Computed properties of Na2BiPO6 (R-3)

Na2BiPO6 was built from Li2TaNbO6 (R3; itself made from LiTaO3 by substitution) by replacing Li by Na, then replacing Ta by Bi, then replacing Nb by P.

Method
The geometry is from PBEsol (GPAW, 800 eV cutoff) under symmetry constraints. Single-point runs followed with the hybrid HSE06 (VASP). Values from the machine-learned potential MACE-MPA-0 follow a separate relaxation.

Computing times, on virtual CPUs of a shared server
Method | k-points | One run
PBEsol (GPAW) | 6×6×6 | 3.6 min on 2 CPUs
HSE06 (VASP) | 3×3×3 | not given
MACE-MPA-0 | n/a | under 1 s on 1 CPU
One run is the wall time to compute the 10-atom cell from scratch, at fixed geometry with those k-points, plus any analysis of its bands, orbitals and charges, which differs between methods.

Spin-orbit coupling is left out of the properties listed below, though the crystal holds Bi. The formation energy's elemental references include orthorhombic P.

Structure
The crystal is trigonal (R-3). Its primitive cell in POSCAR format:
Na2BiPO6
1.0
2.6886 -1.5523 -4.2655
-2.6886 -1.5523 -4.2655
0 3.1045 -4.2655
Na O P Bi
2 6 1 1
Direct
0.744 0.744 0.744
0.2607 0.2607 0.2607
0.3659 0.1951 0.7152
0.2895 0.6388 0.8096
0.8096 0.2895 0.6388
0.6388 0.8096 0.2895
0.1951 0.7152 0.3659
0.7152 0.3659 0.1951
0.5024 0.5024 0.5024
0.0024 0.0024 0.0024

Stability
At 0 K, MACE-MPA-0 finds it unstable, with imaginary vibration in a supercell of 80 atoms (down to 45i cm⁻¹).

Properties
Property | Method and value
Band gap (eV) | PBEsol gives 0.69, HSE06 gives 1.60
Formation energy (eV/atom) | PBEsol gives −1.462
Volume per atom (Å³) | PBEsol gives 10.68, MACE-MPA-0 gives 11.61
Bulk modulus (GPa) | MACE-MPA-0 gives 76

In PBEsol the gap is direct; the valence edge is mainly O p; the conduction edge is mainly O p. Local-orbital PBE in the program CP2K disagrees on the band gap, giving 0.24 eV. LAK in the program VASP has no result, as its relaxation didn't settle in 14 steps.